Computed properties of CsK3Ag4Ti2Te8 (Amm2)

This crystal was derived from Cs2Ag2TiS4 (P42/mcm) by replacing S by Te, then replacing 75% of the Cs by K in an ordered pattern.

Method
Structure relaxed by r2SCAN in the program VASP. Also run on that structure: the hybrid HSE06 (VASP). Relaxed separately: PBEsol (Quantum ESPRESSO).

Computing times, on virtual CPUs of a shared Intel Xeon server
Method | k-points | One run
r2SCAN (VASP) | 3×3×1 | not given
r2SCAN (GPAW) | 3×3×1 | 7.8 min on 8 CPUs
PBEsol (Quantum ESPRESSO) | 3×3×1 | not given
HSE06 (VASP) | 2×2×1 | not given
One run is the wall time to compute the 18-atom cell from scratch, at fixed geometry with those k-points, plus any analysis of its bands, orbitals and charges, which differs between methods.

Spin-orbit coupling is left out of the properties listed below, though the crystal holds Te.

Structure
The crystal is orthorhombic (Amm2). Its primitive cell in extended XYZ format, in Å:
18
Lattice="6.4407 -0.0034 0 -0.0034 6.4407 0 0 0 14.8618" pbc="T T T"
Te 4.728 4.728 9.481
Te 1.741 1.741 9.476
Te 4.728 4.728 5.381
Te 4.712 1.741 2.175
Te 1.741 4.712 12.686
Te 1.741 1.741 5.386
Te 1.741 4.712 2.175
Te 4.712 1.741 12.686
Ti 3.232 3.232 11.078
Ti 3.232 3.232 3.784
Ag 0.006 3.223 11.085
Ag 3.223 0.006 11.085
Ag 0.006 3.223 3.777
Ag 3.223 0.006 3.777
K 4.76 4.76 0
K 1.62 4.85 7.431
K 4.85 1.62 7.431
Cs 1.503 1.503 0

Stability
At 0 K, the machine-learned potential PET-OMat-S+D3(BJ) finds no imaginary vibration in a supercell of 72 atoms.

Properties
Property | r2SCAN | HSE06 | PBEsol
Band gap (eV) | 1.07 | 1.50 | 0.82
Formation energy (eV/atom) | −0.839 | n/a | −0.670
Volume per atom (Å³) | 34.25 | n/a | 32.32
Harmonic-mean electron mass (m_e) | 1.021 | n/a | n/a
Harmonic-mean hole mass (m_e) | 0.44 | n/a | n/a

In r2SCAN the gap is indirect; the valence edge is mainly Te p and Ag d; the conduction edge is mainly Ti d.